Tetragonal Sc4ZrPd5 from first principles

The starting structure is a calculated one from the Alexandria database (agm003647316).

The geometry is from r2SCAN (our DFT code, 500 eV cutoff) under symmetry constraints. Single-point runs followed with the hybrid HSE06 (our DFT code). Values from PBEsol (our DFT code) and the machine-learned potential MACE-MPA-0 follow a separate relaxation.

Computing times, on virtual CPUs of a shared AMD EPYC server
Method | k-points | One run
r2SCAN (our DFT code) | 10×10×2 | 75 s on 1 CPU
r2SCAN (VASP) | 10×10×2 | not given
PBEsol (our DFT code) | 10×10×2 | 51 s on 1 CPU
r2SCAN (our DFT code, second run) | 10×10×2 | 48 s on 1 CPU
OFR2 (VASP) | 10×10×2 | not given
mTASK (VASP) | 10×10×2 | not given
HSE06 (our DFT code) | 10×10×2 | 2.4 min on 8 CPUs
MACE-MPA-0 | n/a | under 1 s on 1 CPU
One run is the wall time to compute the 10-atom cell from scratch, at fixed geometry with those k-points, plus any analysis of its bands, orbitals and charges, which differs between methods.

HSE06 tends to make a metal's bands too wide and its moments too large, so a GGA is often nearer to measurement. The density of states is a broadened average over interpolated bands, and can be 20% or more from the value at the Fermi level itself.

The crystal is tetragonal (P4/mmm). Its primitive cell in fractional coordinates:
a, b, c = 3.264, 3.264, 16.912 Å; α, β, γ = 90°, 90°, 90°
Sc 0 0 0.2024
Sc 0 0 0.7976
Sc 0 0 0.4009
Sc 0 0 0.5991
Zr 0 0 0
Pd 0.5 0.5 0.5
Pd 0.5 0.5 0.1042
Pd 0.5 0.5 0.8958
Pd 0.5 0.5 0.3021
Pd 0.5 0.5 0.6979

Property | r2SCAN | HSE06 | PBEsol | MACE-MPA-0
Formation energy (eV/atom) | −0.855 | n/a | −0.829 | −0.835
Volume per atom (Å³) | 18.01 | n/a | 17.52 | 18.33
Bulk modulus (GPa) | n/a | n/a | 129 | 104
Density of states at E_F (states/eV per atom) | 0.73 | 0.59 | 0.77 | n/a

It has no band gap in r2SCAN. It has none in HSE06 either.

At 0 K, PBEsol finds no imaginary vibration at the zone centre.